Relaxed structures: SrGa2Te4

In SrGa2Te4, every Sr atom was replaced by Ba or Pb. Each began in the structure of SrGa2Te4, and the atoms and the lattice relaxed within its symmetry.

SrGa2Te4 (Cccm), relaxed in HSE06 (our DFT code):
{"group": "Cccm", "cell": {"a": 6.768, "b": 11.765, "c": 11.827}, "sites": [["Ga", "8l", 0.0015, 0.26, 0.5], ["Sr", "4a", 0, 0, 0.25], ["Te", "8k", 0.25, 0.25, 0.3282], ["Te", "8l", 0.2335, 0.0787, 0]]}

SrGa2Te4 (Cccm), relaxed in LDA (VASP):
{"group": "Cccm", "cell": {"a": 6.608, "b": 11.406, "c": 11.472}, "sites": [["Ga", "8l", 0.0014, 0.2583, 0.5], ["Sr", "4a", 0, 0, 0.25], ["Te", "8k", 0.25, 0.25, 0.3218], ["Te", "8l", 0.2375, 0.0719, 0]]}

SrGa2Te4 (Cccm), relaxed in r2SCAN+SOC (our DFT code):
{"group": "Cccm", "cell": {"a": 6.779, "b": 11.789, "c": 11.847}, "sites": [["Ga", "8l", 0.0013, 0.2591, 0.5], ["Sr", "4a", 0, 0, 0.25], ["Te", "8k", 0.25, 0.25, 0.3282], ["Te", "8l", 0.2353, 0.0786, 0]]}

SrGa2Te4 (Cccm), relaxed in MS0 (VASP):
{"group": "Cccm", "cell": {"a": 6.716, "b": 11.86, "c": 11.863}, "sites": [["Ga", "8l", 0.0044, 0.2571, 0], ["Sr", "4a", 0, 0, 0.25], ["Te", "8k", 0.25, 0.25, 0.3292], ["Te", "8l", 0.2366, 0.0769, 0]]}

BaGa2Te4 (Cccm), relaxed in HSE06 (our DFT code):
{"group": "Cccm", "cell": {"a": 6.786, "b": 12.146, "c": 12.219}, "sites": [["Ba", "4a", 0, 0, 0.25], ["Ga", "8l", 0.001, 0.2574, 0.5], ["Te", "8k", 0.25, 0.25, 0.334], ["Te", "8l", 0.2379, 0.0839, 0]]}

BaGa2Te4 (Cccm), relaxed in r2SCAN+SOC (our DFT code):
{"group": "Cccm", "cell": {"a": 6.797, "b": 12.164, "c": 12.222}, "sites": [["Ba", "4a", 0, 0, 0.25], ["Ga", "8l", 0.0008, 0.2563, 0.5], ["Te", "8k", 0.25, 0.25, 0.3338], ["Te", "8l", 0.2404, 0.0837, 0]]}

PbGa2Te4 (Cccm), relaxed in HSE06 (our DFT code):
{"group": "Cccm", "cell": {"a": 6.761, "b": 11.556, "c": 11.615}, "sites": [["Ga", "8l", 0.0017, 0.2606, 0.5], ["Pb", "4a", 0, 0, 0.25], ["Te", "8k", 0.25, 0.25, 0.3249], ["Te", "8l", 0.2326, 0.0754, 0]]}

PbGa2Te4 (Cccm), relaxed in LDA (VASP):
{"group": "Cccm", "cell": {"a": 6.616, "b": 11.241, "c": 11.308}, "sites": [["Ga", "8l", 0.0016, 0.2589, 0.5], ["Pb", "4a", 0, 0, 0.25], ["Te", "8k", 0.25, 0.25, 0.319], ["Te", "8l", 0.2369, 0.0693, 0]]}

PbGa2Te4 (Cccm), relaxed in r2SCAN+SOC (our DFT code):
{"group": "Cccm", "cell": {"a": 6.777, "b": 11.619, "c": 11.654}, "sites": [["Ga", "8l", 0.0015, 0.2594, 0.5], ["Pb", "4a", 0, 0, 0.25], ["Te", "8k", 0.25, 0.25, 0.3253], ["Te", "8l", 0.2348, 0.076, 0]]}

PbGa2Te4 (Cccm), relaxed in MS0 (VASP):
{"group": "Cccm", "cell": {"a": 6.717, "b": 11.501, "c": 11.594}, "sites": [["Ga", "8l", 0.0026, 0.261, 0.5], ["Pb", "4a", 0, 0, 0.25], ["Te", "8k", 0.25, 0.25, 0.3233], ["Te", "8l", 0.2316, 0.074, 0]]}

BaGa2Te4 (Cccm), held on the lattice of SrGa2Te4, relaxed in HSE06 (our DFT code):
{"group": "Cccm", "cell": {"a": 6.767, "b": 11.766, "c": 11.827}, "sites": [["Ba", "4a", 0, 0, 0.25], ["Ga", "8l", 0.0008, 0.2556, 0.5], ["Te", "8k", 0.25, 0.25, 0.3294], ["Te", "8l", 0.2434, 0.0791, 0]]}

BaGa2Te4 (Cccm), held on the lattice of SrGa2Te4, relaxed in r2SCAN+SOC (our DFT code):
{"group": "Cccm", "cell": {"a": 6.78, "b": 11.789, "c": 11.847}, "sites": [["Ba", "4a", 0, 0, 0.25], ["Ga", "8l", 0.0006, 0.2545, 0.5], ["Te", "8k", 0.25, 0.25, 0.3296], ["Te", "8l", 0.2455, 0.0792, 0]]}
